Relaxed structures: MnFeNi6

Shear strain was applied to MnFeNi6 between [110] and [001]. The strain is the decrease of the right angle between them, in hundredths of a radian. Only the atoms relaxed in the strained cells.

MnFeNi6 (P4/mmm), +1.2% shear strain between [110] and [001], spin-polarized, relaxed in PBEsol (VASP):
{"group": "C2/m", "cell": {"a": 4.945, "b": 4.945, "c": 14.029, "beta": 90.69}, "sites": [["Fe", "4i", 0, 0, 0.3752], ["Mn", "4i", 0, 0, 0.1253], ["Ni", "4e", 0.25, 0.25, 0], ["Ni", "4f", 0.25, 0.25, 0.5], ["Ni", "4i", 0, 0.5, 0.3763], ["Ni", "4i", 0, 0.5, 0.1264], ["Ni", "8j", 0.2497, 0.2501, 0.253]]}

MnFeNi6 (P4/mmm), +2.4% shear strain between [110] and [001], spin-polarized, relaxed in PBEsol (VASP):
{"group": "C2/m", "cell": {"a": 4.945, "b": 4.945, "c": 14.03, "beta": 91.38}, "sites": [["Fe", "4i", 0.0001, 0, 0.3752], ["Mn", "4i", 0, 0, 0.1253], ["Ni", "4e", 0.25, 0.25, 0], ["Ni", "4f", 0.25, 0.25, 0.5], ["Ni", "4i", 0, 0.5, 0.3763], ["Ni", "4i", 0, 0.5, 0.1264], ["Ni", "8j", 0.2494, 0.2501, 0.253]]}

MnFeNi6 (P4/mmm), +3.6% shear strain between [110] and [001], spin-polarized, relaxed in PBEsol (VASP):
{"group": "C2/m", "cell": {"a": 4.945, "b": 4.945, "c": 14.031, "beta": 92.06}, "sites": [["Fe", "4i", 0.0001, 0, 0.3752], ["Mn", "4i", 0, 0, 0.1253], ["Ni", "4e", 0.25, 0.25, 0], ["Ni", "4f", 0.25, 0.25, 0.5], ["Ni", "4i", 0, 0.5, 0.6237], ["Ni", "4i", 0.0001, 0.5, 0.1264], ["Ni", "8j", 0.249, 0.2502, 0.253]]}
